Computed properties of EuVNiAs2 (I-4m2)

This crystal was built from SrVNiAs2 (I-4m2) by replacing Sr by Eu.

Method
Structure relaxed by PBEsol in our DFT code. Also run on that structure: the hybrid HSE06 (VASP).

Computing times, on virtual CPUs of a shared Intel Xeon server
Method | k-points | One run
PBEsol (our DFT code) | 9×9×9 | 2.9 min on 1 CPU
r2SCAN (our DFT code) | 9×9×9 | 2.2 min on 1 CPU
HSE06 (VASP) | 8×8×8 | not given
One run is the wall time to compute the 5-atom cell from scratch, at fixed geometry with those k-points, plus any analysis of its bands, orbitals and charges, which differs between methods. HSE06 (VASP) takes its exact exchange from every second k-point along each axis.

PBEsol: Without U the 4f levels lie too near the Fermi level. HSE06: An open 4f shell can settle in one of several states. HSE06 tends to make a metal's bands too wide and its moments too large, so a GGA is often nearer to measurement. The spins were started parallel, and another order may lie lower.

Structure
data_EuVNiAs2
_symmetry_space_group_name_H-M 'I-4m2'
_symmetry_Int_Tables_number 119
_cell_length_a 3.915
_cell_length_b 3.915
_cell_length_c 11.558
_cell_angle_alpha 90
_cell_angle_beta 90
_cell_angle_gamma 90
loop_
_atom_site_label
_atom_site_fract_x
_atom_site_fract_y
_atom_site_fract_z
V1 0 0.5 0.25
Ni1 0.5 0 0.25
As1 0 0 0.3681
Eu1 0 0 0

Properties
Property | PBEsol | HSE06
Formation energy (eV/atom) | −0.767 | n/a
Spin moment per atom (μB) | 1.60 | 1.66
Volume per atom (Å³) | 17.71 | n/a
Bulk modulus (GPa) | 80 | n/a

It has no band gap in PBEsol, and the states at the Fermi level are mainly Eu f and V d. It has none in HSE06 either. The hybrid HSE06 in our DFT code has no result, as its electronic state failed the program's own checks. The hybrid HISS in our DFT code has no result, as its electronic state failed the program's own checks.

Stability
At 0 K, PBEsol finds no imaginary vibration at the zone centre, though the machine-learned potential MACE-MPA-0 finds it unstable, with imaginary vibration in a supercell of 40 atoms (down to 36i cm⁻¹).